Relaxed structures: GaAlN2

In GaAlN2, every Ga atom was replaced by B, Sc or In. Each began in the structure of GaAlN2, and the atoms and the lattice relaxed within its symmetry.

BAlN2 (P3m1), relaxed in r2SCAN (VASP):
{"group": "P3m1", "cell": {"a": 2.846, "c": 9.327}, "sites": [["Al", "1a", 0, 0, 0.7341], ["Al", "1c", "2/3", "1/3", 0.0115], ["B", "1a", 0, 0, 0.2705], ["B", "1c", "2/3", "1/3", 0.4943], ["N", "1a", 0, 0, 0.4364], ["N", "1a", 0, 0, 0.9326], ["N", "1c", "2/3", "1/3", 0.2136], ["N", "1c", "2/3", "1/3", 0.6571]]}

ScAlN2 (P3m1), held on the lattice of GaAlN2, relaxed in PBEsol (VASP):
{"group": "P3m1", "cell": {"a": 3.147, "c": 10.182}, "sites": [["Al", "1a", 0, 0, 0.7605], ["Al", "1c", "2/3", "1/3", 0.9878], ["N", "1a", 0, 0, 0.4364], ["N", "1a", 0, 0, 0.9413], ["N", "1c", "2/3", "1/3", 0.1671], ["N", "1c", "2/3", "1/3", 0.7115], ["Sc", "1a", 0, 0, 0.2362], ["Sc", "1c", "2/3", "1/3", 0.5091]]}

ScAlN2 (P3m1), held on the lattice of GaAlN2, relaxed in r2SCAN (VASP):
{"group": "P3m1", "cell": {"a": 3.146, "c": 10.185}, "sites": [["Al", "1a", 0, 0, 0.7616], ["Al", "1c", "2/3", "1/3", 0.9874], ["N", "1a", 0, 0, 0.4362], ["N", "1a", 0, 0, 0.9413], ["N", "1c", "2/3", "1/3", 0.1655], ["N", "1c", "2/3", "1/3", 0.7129], ["Sc", "1a", 0, 0, 0.2354], ["Sc", "1c", "2/3", "1/3", 0.5097]]}
